Relaxed structures: ScTaO4

In ScTaO4, a fraction x of the Sc atoms was replaced by Ga. Every composition used one cell of 12 atoms with 2 of these sites, and the atoms and the lattice relaxed.

ScTaO4 (Cmc21), unstable to distortion according to a learned potential, relaxed in PBE (VASP):
{"group": "Cmc2_1", "cell": {"a": 3.751, "b": 15.917, "c": 5.264}, "sites": [["O", "4a", 0, 0.1074, 0.8181], ["O", "4a", 0, 0.2924, 0.442], ["O", "4a", 0, 0.3298, 0.9397], ["O", "4a", 0, 0.4933, 0.5178], ["Sc", "4a", 0, 0.2122, 0.1276], ["Ta", "4a", 0, 0.4121, 0.2213]]}

ScTaO4 (Cmc21), unstable to distortion according to a learned potential, relaxed in revPBE (SIESTA):
{"group": "Cmc2_1", "cell": {"a": 3.761, "b": 15.978, "c": 5.295}, "sites": [["O", "4a", 0, 0.1067, 0.8155], ["O", "4a", 0, 0.2926, 0.4434], ["O", "4a", 0, 0.3297, 0.9417], ["O", "4a", 0, 0.4937, 0.5169], ["Sc", "4a", 0, 0.2123, 0.1299], ["Ta", "4a", 0, 0.4125, 0.2191]]}

ScGaTa2O8 (Cm), unstable to distortion according to a learned potential, relaxed in revPBE (SIESTA):
{"group": "Cm", "cell": {"a": 16.085, "b": 3.746, "c": 5.345, "beta": 95.19}, "sites": [["Ga", "2a", 0.273, 0.5, 0.9224], ["O", "2a", 0.0113, 0.5, 0.4632], ["O", "2a", 0.109, 0, 0.707], ["O", "2a", 0.1679, 0.5, 0.1004], ["O", "2a", 0.2152, 0.5, 0.5944], ["O", "2a", 0.2867, 0, 0.0324], ["O", "2a", 0.3392, 0, 0.5102], ["O", "2a", 0.3901, 0.5, 0.1395], ["O", "2a", 0.4927, 0, 0.9643], ["Sc", "2a", 0.2178, 0, 0.3903], ["Ta", "2a", 0.0844, 0.5, 0.7897], ["Ta", "2a", 0.4127, 0, 0.2529]]}

GaTaO4 (Cmc21), relaxed in revPBE (SIESTA):
{"group": "Cmc2_1", "cell": {"a": 3.757, "b": 16.163, "c": 5.23}, "sites": [["Ga", "4a", 0, 0.2358, 0.0291], ["O", "4a", 0, 0.1167, 0.8628], ["O", "4a", 0, 0.2728, 0.3952], ["O", "4a", 0, 0.3513, 0.9455], ["O", "4a", 0, 0.4871, 0.5818], ["Ta", "4a", 0, 0.4147, 0.2522]]}
